Relaxed structures: BaMgAu

Films of BaMgAu were cut with (100) or (101) faces. Each has the bulk's composition, and bare surfaces. Indices refer to the conventional cell of the ordered crystal (P4/nmm). The in-plane lattice was held at the bulk's, and all atoms relaxed.

BaMgAu (P4/nmm), relaxed in r2SCAN+SOC:
{"group": "P4/nmm", "origin": 2, "cell": {"a": 4.522, "c": 8.762}, "sites": [["Au", "2c", 0.25, 0.25, 0.1889], ["Ba", "2c", 0.25, 0.25, 0.6669], ["Mg", "2a", 0.25, 0.75, 0]]}

The (100) surface of BaMgAu (P4/nmm), 13.4 Å film, relaxed in r2SCAN:
18
Lattice="4.4624 0 0 0 9.2493 0 0 0 24.1731" pbc="T T F"
Ba 2.231 3.051 6.47
Mg 0 8.975 6.521
Au 2.231 7.358 6.803
Au 0 1.687 8.522
Mg 2.231 0.003 8.72
Ba 0 6.134 8.897
Mg 0 0.011 10.929
Ba 2.231 2.968 10.892
Au 2.231 7.603 11.011
Au 0 1.646 13.162
Mg 2.231 9.239 13.245
Ba 0 6.282 13.281
Ba 2.231 3.115 15.276
Mg 0 9.247 15.453
Au 2.231 7.562 15.651
Au 0 1.891 17.37
Mg 2.231 0.274 17.652
Ba 0 6.198 17.703

The (100) surface of BaMgAu (P4/nmm), 13.4 Å film, relaxed in PBEsol:
18
Lattice="4.469 0 0 0 8.6462 0 0 0 24.1731" pbc="T T F"
Ba 2.235 3.023 6.444
Mg 0 8.301 6.524
Au 2.235 6.674 6.83
Au 0 1.698 8.508
Mg 2.235 8.641 8.705
Ba 0 5.61 8.908
Mg 0 0.006 10.917
Ba 2.235 2.845 10.917
Au 2.235 6.983 11.021
Au 0 1.664 13.152
Ba 0 5.801 13.256
Mg 2.235 8.64 13.256
Ba 2.235 3.036 15.266
Mg 0 0.005 15.468
Au 2.235 6.948 15.665
Au 0 1.972 17.343
Mg 2.235 0.345 17.649
Ba 0 5.623 17.729

The (100) surface of BaMgAu (P4/nmm), 13.4 Å film, relaxed in r2SCAN+SOC:
18
Lattice="4.5098 0 0 0 8.8266 0 0 0 24.1731" pbc="T T F"
Ba 2.255 3.008 6.401
Mg 0 8.459 6.511
Au 2.255 6.866 6.807
Au 0 1.651 8.478
Mg 2.255 8.811 8.682
Ba 0 5.755 8.901
Mg 0 0.002 10.905
Ba 2.255 2.847 10.898
Au 2.255 7.21 11.013
Au 0 1.617 13.16
Ba 0 5.979 13.275
Mg 2.255 8.824 13.268
Ba 2.255 3.072 15.273
Mg 0 0.016 15.491
Au 2.255 7.176 15.695
Au 0 1.961 17.366
Mg 2.255 0.368 17.662
Ba 0 5.819 17.772

The (101) surface of BaMgAu (P4/nmm), 11.9 Å film, relaxed in r2SCAN:
18
Lattice="10.2655 0 0 0 4.4624 0 0 0 24.4855" pbc="T T F"
Au 7.599 0 6.824
Mg 8.977 2.231 7.306
Ba 5.378 2.231 7.858
Ba 1.403 0 8.506
Mg 8.085 0 9.426
Au 9.677 2.231 10.02
Au 5.501 0 10.481
Mg 7.01 2.231 11.268
Ba 3.217 2.231 11.803
Ba 9.736 0 12.683
Mg 5.944 0 13.218
Au 7.452 2.231 14.005
Au 3.277 0 14.466
Mg 4.868 2.231 15.059
Ba 1.285 2.231 15.98
Ba 7.576 0 16.628
Mg 3.976 0 17.18
Au 5.355 2.231 17.661

The (101) surface of BaMgAu (P4/nmm), 11.9 Å film, relaxed in PBEsol:
18
Lattice="9.7329 0 0 0 4.469 0 0 0 24.4855" pbc="T T F"
Au 7.522 0 6.862
Mg 8.889 2.235 7.347
Ba 5.351 2.235 7.821
Ba 1.68 0 8.649
Mg 7.841 0 9.476
Au 9.428 2.235 10.111
Au 5.165 0 10.414
Mg 6.686 2.235 11.28
Ba 3.005 2.235 11.798
Ba 9.277 0 12.687
Mg 5.595 0 13.206
Au 7.116 2.235 14.072
Au 2.854 0 14.374
Mg 4.44 2.235 15.01
Ba 0.869 2.235 15.836
Ba 6.931 0 16.664
Mg 3.392 0 17.138
Au 4.759 2.235 17.623

The (101) surface of BaMgAu (P4/nmm), 11.9 Å film, relaxed in r2SCAN+SOC:
18
Lattice="9.9183 0 0 0 4.5098 0 0 0 24.4855" pbc="T T F"
Au 7.597 0 6.857
Mg 8.893 2.255 7.341
Ba 5.365 2.255 7.789
Ba 1.548 0 8.56
Mg 7.922 0 9.462
Au 9.484 2.255 10.073
Au 5.317 0 10.446
Mg 6.798 2.255 11.271
Ba 3.087 2.255 11.78
Ba 9.428 0 12.706
Mg 5.718 0 13.215
Au 7.198 2.255 14.039
Au 3.031 0 14.413
Mg 4.594 2.255 15.024
Ba 1.049 2.255 15.926
Ba 7.151 0 16.696
Mg 3.622 0 17.145
Au 4.919 2.255 17.629
